Ta5Re3 (P4/mmm)

This crystal was built from Ta5Mo3 (P4/mmm) by replacing Mo by Re.

Method
r2SCAN: meta-GGA DFT (our DFT code), gave the structure
HSE06: hybrid DFT (our DFT code), relaxed for itself
PBEsol: plane-wave DFT (our DFT code), relaxed for itself
PET-OMat-S: machine-learned potential, relaxed for itself

Computing times, on virtual CPUs of a shared AMD EPYC server
Method | k-points | One run
r2SCAN (our DFT code) | 12×12×3 | 61 s on 1 CPU
r2SCAN (VASP) | 12×12×3 | not given
PBEsol (our DFT code) | 12×12×3 | 48 s on 1 CPU
OFR2 (VASP) | 12×12×3 | not given
r2SCAN (our DFT code, second run) | 12×12×3 | 41 s on 1 CPU
HISS (our DFT code) | 10×10×3 | 1.9 min on 6 CPUs
HSE06 (our DFT code) | 10×10×3 | 99 s on 6 CPUs
PET-OMat-S | n/a | under 1 s on 1 CPU
One run is the wall time to compute the 8-atom cell from scratch, at fixed geometry with those k-points, plus any analysis of its bands, orbitals and charges, which differs between methods.

HSE06 tends to make a metal's bands too wide and its moments too large, so a GGA is often nearer to measurement. The density of states is a broadened average over interpolated bands, and can be 20% or more from the value at the Fermi level itself.

Structure
The crystal is tetragonal (P4/mmm). Its primitive cell in POSCAR format:
Ta5Re3
1.0
3.1975 0 0
0 3.1975 0
0 0 13.0018
Re Ta
3 5
Direct
0 0 0.5
0.5 0.5 0.1229
0.5 0.5 0.8771
0 0 0
0 0 0.2431
0 0 0.7569
0.5 0.5 0.3789
0.5 0.5 0.6211

Properties
Formation energy (eV/atom): r2SCAN gives −0.437, HSE06 gives −0.528, PBEsol gives −0.359, PET-OMat-S gives −0.372
Volume per atom (Å³): r2SCAN gives 16.62, HSE06 gives 16.57, PBEsol gives 16.34, PET-OMat-S gives 16.88
Bulk modulus (GPa): PBEsol gives 276, PET-OMat-S gives 254
Density of states at E_F (states/eV per atom): r2SCAN gives 0.29, HSE06 gives 0.22, PBEsol gives 0.33
Shear modulus (GPa): PBEsol gives 137, PET-OMat-S gives 123
Debye temperature from elasticity (K): PBEsol gives 356, PET-OMat-S gives 339
Highest phonon at Γ (cm⁻¹): HSE06 gives 224, PBEsol gives 212, PET-OMat-S gives 205

It has no band gap in r2SCAN. It has none in HISS or HSE06 either.

Stability
At 0 K, PBEsol finds no imaginary vibration at the zone centre.